NbCr2N3 (C2/m)

This crystal was modelled from NbMo2N3 (C2/m; itself made from MoN by substitution) by replacing Mo by Cr.

Structure relaxed by PBEsol in the program GPAW. Relaxed separately: the machine-learned potential PET-OMat-S.

Computing times, on virtual CPUs of a shared server
Method | k-points | One run
PBEsol (GPAW) | 10×10×4 | 23 min on 8 CPUs
PET-OMat-S | n/a | under 1 s on 1 CPU
One run is the wall time to compute the 12-atom cell from scratch, at fixed geometry with those k-points, plus any analysis of its bands, orbitals and charges, which differs between methods.

The density of states is a broadened average over interpolated bands, and can be 20% or more from the value at the Fermi level itself. The spins were started parallel, and another order may lie lower.

Property | PBEsol | PET-OMat-S
Formation energy (eV/atom) | n/a | −0.632
Spin moment per atom (μB) | 0.07 | n/a
Volume per atom (Å³) | 8.84 | 9.38
Bulk modulus (GPa) | n/a | 246
Density of states within 0.4 eV of E_F (states/eV per atom) | 0.59 | n/a

It has no band gap in PBEsol, and the states at the Fermi level are mainly Cr d.

At 0 K, PET-OMat-S finds no imaginary vibration in a supercell of 24 atoms.

data_NbCr2N3
_symmetry_space_group_name_H-M 'C2/m'
_symmetry_Int_Tables_number 12
_cell_length_a 11.656
_cell_length_b 2.773
_cell_length_c 7.172
_cell_angle_alpha 90
_cell_angle_beta 113.85
_cell_angle_gamma 90
loop_
_atom_site_label
_atom_site_fract_x
_atom_site_fract_y
_atom_site_fract_z
N1 0.6379 0 0.019
N2 0.3118 0 0.3519
N3 0.018 0 0.3057
Nb1 0.6622 0 0.326
Cr1 0 0 0
Cr2 0.8308 0 0.1561
Cr3 0 0.5 0.5